Relaxed structures: VCo2Sn

Films of VCo2Sn with (110) faces were cut to different thicknesses. Each has the bulk's composition, and bare surfaces. The in-plane lattice was held at the bulk's, and all atoms relaxed.

The (110) surface of VCo2Sn (Fm-3m), 4.3 Å film, spin-polarized, relaxed in PBE (VASP) (doubtful):
8
Lattice="4.2556 0 0 0 6.0183 0 0 0 15.1286" pbc="T T F"
Sn 2.128 0 6.107
Co 0 1.633 6.717
Co 0 4.385 6.717
V 2.128 3.009 6.813
V 0 0 8.315
Co 2.128 1.376 8.412
Co 2.128 4.642 8.412
Sn 0 3.009 9.021

The (110) surface of VCo2Sn (Fm-3m), 6.4 Å film, spin-polarized, relaxed in PBE (VASP) (doubtful):
12
Lattice="4.2556 0 0 0 6.0183 0 0 0 17.2571" pbc="T T F"
Sn 2.128 0 6.225
Co 0 1.491 6.668
V 2.128 3.009 6.658
Co 0 4.527 6.668
V 0 0 8.629
Co 2.128 1.413 8.629
Sn 0 3.009 8.629
Co 2.128 4.605 8.629
Co 0 1.491 10.589
V 2.128 3.009 10.599
Co 0 4.527 10.589
Sn 2.128 0 11.032
